Ir5Pd (Cmmm)

Ir5Pd was modelled from Ir5Pt (Cmmm) by replacing Pt by Pd.

We optimised the atoms and lattice with plane-wave r2SCAN in VASP, keeping the symmetry. For comparison we relaxed it with the machine-learned potential SevenNet-l3i5.

Computing times, on virtual CPUs of a shared AMD EPYC server
Method | k-points | One run
r2SCAN (VASP) | 11×11×10 | not given
SevenNet-l3i5 | n/a | under 1 s on 1 CPU
PBEsol+DMFT (w2dynamics) | 10×10×10 | 11 min on 8 CPUs
One run is the wall time to compute the 6-atom cell from scratch, at fixed geometry with those k-points, plus any analysis of its bands, orbitals and charges, which differs between methods. DMFT's k-points and times are for primitive cells, which can have fewer atoms, and one run covers its bands and all the iterations of its loop.

The density of states is a broadened average over interpolated bands, and can be 20% or more from the value at the Fermi level itself.

data_Ir5Pd
_symmetry_space_group_name_H-M 'Cmmm'
_symmetry_Int_Tables_number 65
_cell_length_a 3.855
_cell_length_b 11.623
_cell_length_c 3.854
_cell_angle_alpha 90
_cell_angle_beta 90
_cell_angle_gamma 90
loop_
_atom_site_label
_atom_site_fract_x
_atom_site_fract_y
_atom_site_fract_z
Ir1 0 0 0
Ir2 0 0.3316 0
Ir3 0 0.1714 0.5
Pd1 0 0.5 0.5

Formation energy (eV/atom): r2SCAN gives 0.092, SevenNet-l3i5 gives 0.061
Volume per atom (Å³): r2SCAN gives 14.39, SevenNet-l3i5 gives 14.69
Bulk modulus (GPa): SevenNet-l3i5 gives 313
Density of states at E_F (states/eV per atom): r2SCAN gives 1.07

It has no band gap in r2SCAN, and the states at the Fermi level are mainly Ir d. Dynamical mean-field theory (PBEsol+DMFT in w2dynamics; U = 5.1 eV and J = 0.7 eV on Pd d) describes the paramagnet at 600 K. Such results depend on U and J. The paramagnet is a Fermi liquid. It has a mass enhancement of 1.0 and no large unscreened d moment.

At 0 K, SevenNet-l3i5 finds no imaginary vibration in a supercell of 48 atoms. In r2SCAN it is unstable against its elements.